Relaxed structures: ScInAl

One point defect at a time was put into ScInAl: Al vacancy; In-on-Al antisite; In-on-Sc antisite. The perfect cell has 36 atoms. Its lattice was held, and the atoms relaxed.

ScInAl (P-6m2), relaxed in r2SCAN:
{"group": "P-6m2", "cell": {"a": 4.653, "c": 3.253}, "sites": [["Al", "1d", "1/3", "2/3", 0.5], ["In", "1b", 0, 0, 0.5], ["Sc", "1e", "2/3", "1/3", 0]]}

ScInAl (P-6m2), relaxed in PBEsol:
{"group": "P-6m2", "cell": {"a": 4.634, "c": 3.209}, "sites": [["Al", "1f", "2/3", "1/3", 0.5], ["In", "1b", 0, 0, 0.5], ["Sc", "1c", "1/3", "2/3", 0]]}

A neutral Al vacancy in ScInAl (P-6m2), 36-atom cell, relaxed in r2SCAN (doubtful):
{"group": "P-6m2", "cell": {"a": 9.306, "c": 9.758}, "sites": [["Al", "2g", 0, 0, 0.3577], ["Al", "3j", 0.5047, 0.0094, 0], ["Al", "6n", 0.5008, 0.0015, 0.3329], ["In", "1c", "1/3", "2/3", 0], ["In", "2h", "1/3", "2/3", 0.3362], ["In", "3j", 0.2988, 0.1494, 0], ["In", "6n", 0.3306, 0.1653, 0.3239], ["Sc", "1f", "2/3", "1/3", 0.5], ["Sc", "2i", "2/3", "1/3", 0.1615], ["Sc", "3k", 0.169, 0.3381, 0.5], ["Sc", "6n", 0.1721, 0.3442, 0.1673]]}

A neutral Al vacancy in ScInAl (P-6m2), 36-atom cell, relaxed in PBEsol:
{"group": "P-6m2", "cell": {"a": 9.267, "c": 9.628}, "sites": [["Al", "2g", 0, 0, 0.3541], ["Al", "3j", 0.5054, 0.0108, 0], ["Al", "6n", 0.5006, 0.0013, 0.3333], ["In", "1c", "1/3", "2/3", 0], ["In", "2h", "1/3", "2/3", 0.3367], ["In", "3j", 0.2932, 0.1466, 0], ["In", "6n", 0.331, 0.1655, 0.3251], ["Sc", "1f", "2/3", "1/3", 0.5], ["Sc", "2i", "2/3", "1/3", 0.1619], ["Sc", "3k", 0.1682, 0.3365, 0.5], ["Sc", "6n", 0.1723, 0.3447, 0.1676]]}

A neutral In-on-Al antisite in ScInAl (P-6m2), 36-atom cell, relaxed in r2SCAN:
{"group": "P-6m2", "cell": {"a": 9.306, "c": 9.758}, "sites": [["Al", "2g", 0, 0, 0.3416], ["Al", "3j", 0.0028, 0.5014, 0], ["Al", "6n", 0.5, 0.0001, 0.3366], ["In", "1a", 0, 0, 0], ["In", "1c", "1/3", "2/3", 0], ["In", "2h", "1/3", "2/3", 0.3354], ["In", "3j", 0.3428, 0.1714, 0], ["In", "6n", 0.3333, 0.1666, 0.3316], ["Sc", "1f", "2/3", "1/3", 0.5], ["Sc", "2i", "2/3", "1/3", 0.1686], ["Sc", "3k", 0.1662, 0.3324, 0.5], ["Sc", "6n", 0.1692, 0.3384, 0.1684]]}

A neutral In-on-Al antisite in ScInAl (P-6m2), 36-atom cell, relaxed in PBEsol:
{"group": "P-6m2", "cell": {"a": 9.267, "c": 9.628}, "sites": [["Al", "2g", 0, 0, 0.3408], ["Al", "3j", 0.0028, 0.5014, 0], ["Al", "6n", 0, 0.5, 0.3361], ["In", "1a", 0, 0, 0], ["In", "1c", "1/3", "2/3", 0], ["In", "2h", "1/3", "2/3", 0.3352], ["In", "3j", 0.3426, 0.1713, 0], ["In", "6n", 0.3333, 0.1667, 0.3318], ["Sc", "1f", "2/3", "1/3", 0.5], ["Sc", "2i", "2/3", "1/3", 0.1685], ["Sc", "3k", 0.1661, 0.3321, 0.5], ["Sc", "6n", 0.1691, 0.3381, 0.1682]]}

A neutral In-on-Sc antisite in ScInAl (P-6m2), 36-atom cell, relaxed in r2SCAN:
{"group": "P-6m2", "cell": {"a": 9.306, "c": 9.758}, "sites": [["Al", "1d", "1/3", "2/3", 0.5], ["Al", "2h", "1/3", "2/3", 0.1611], ["Al", "3k", 0.3336, 0.1668, 0.5], ["Al", "6n", 0.3366, 0.1683, 0.1565], ["In", "1a", 0, 0, 0], ["In", "1f", "2/3", "1/3", 0.5], ["In", "2i", "2/3", "1/3", 0.1709], ["In", "3k", 0.1665, 0.3331, 0.5], ["In", "6n", 0.1687, 0.3375, 0.1694], ["Sc", "2g", 0, 0, 0.3253], ["Sc", "3j", 0.5005, 0.0009, 0], ["Sc", "6n", 0.5004, 0.0008, 0.3327]]}

A neutral In-on-Sc antisite in ScInAl (P-6m2), 36-atom cell, relaxed in PBEsol:
{"group": "P-6m2", "cell": {"a": 9.267, "c": 9.628}, "sites": [["Al", "1d", "1/3", "2/3", 0.5], ["Al", "2h", "1/3", "2/3", 0.1613], ["Al", "3k", 0.3335, 0.1668, 0.5], ["Al", "6n", 0.337, 0.1685, 0.1584], ["In", "1a", 0, 0, 0], ["In", "1f", "2/3", "1/3", 0.5], ["In", "2i", "2/3", "1/3", 0.1707], ["In", "3k", 0.1666, 0.3331, 0.5], ["In", "6n", 0.1687, 0.3374, 0.1692], ["Sc", "2g", 0, 0, 0.3258], ["Sc", "3j", 0.5008, 0.0017, 0], ["Sc", "6n", 0.5002, 0.0005, 0.3329]]}
